Crystal record: Mg2Cd4Te5S (Cm)

Mg2Cd4Te5S was derived from MgCd2Se3 (Imm2; itself made from CdSe by substitution) by replacing Se by S, then replacing 83.3% of the S by Te in an ordered pattern.

Method
The geometry is from r2SCAN (VASP, 450 eV cutoff) under symmetry constraints. Single-point runs followed with the hybrid PBE0@PBE (GPAW). Values from PBEsol (VASP) follow a separate relaxation.

Computing times, on virtual CPUs of a shared server
Method | k-points | One run
r2SCAN (VASP) | 5×4×5 | not given
PBEsol (VASP) | 5×4×5 | not given
PBE0@PBE (GPAW) | 3×2×3 | 4.4 min on 6 CPUs
One run is the wall time to compute the 12-atom cell from scratch, at fixed geometry with those k-points, plus any analysis of its bands, orbitals and charges, which differs between methods.

Spin-orbit coupling is left out of the properties listed below, though the crystal holds Te. The formation energy's elemental references include the S8 molecule.

Structure
data_Mg2Cd4Te5S
_symmetry_space_group_name_H-M 'Cm'
_symmetry_Int_Tables_number 8
_cell_length_a 7.816
_cell_length_b 13.591
_cell_length_c 7.815
_cell_angle_alpha 90
_cell_angle_beta 109.07
_cell_angle_gamma 90
loop_
_atom_site_label
_atom_site_fract_x
_atom_site_fract_y
_atom_site_fract_z
Mg1 0.0109 0 0.0371
Mg2 0.4658 0 0.4877
Te1 0.6347 0 0.8656
S1 0.1298 0 0.3715
Te2 0.123 0.1591 0.8765
Te3 0.1217 0.3347 0.3783
Cd1 0.0064 0.1541 0.4931
Cd2 0.0033 0.3336 0.9961

Stability
At 0 K, the machine-learned potential PET-MAD-S 1.6 finds no imaginary vibration at the zone centre. Its r2SCAN energy of mixing from MgCd2S3 and MgCd2Te3 in the Imm2 structure is +7 meV/atom.

Properties
Band gap (eV): r2SCAN gives 1.57, PBE0@PBE gives 2.46, PBEsol gives 1.05
Formation energy (eV/atom): r2SCAN gives −0.779, PBEsol gives −0.580
Volume per atom (Å³): r2SCAN gives 32.69, PBEsol gives 31.96
Harmonic-mean electron mass (m_e): r2SCAN gives 0.150, PBEsol gives 0.111

In r2SCAN the gap is direct in this ordered cell; the valence edge is mainly Te p; the conduction edge is mainly Cd s and Te s.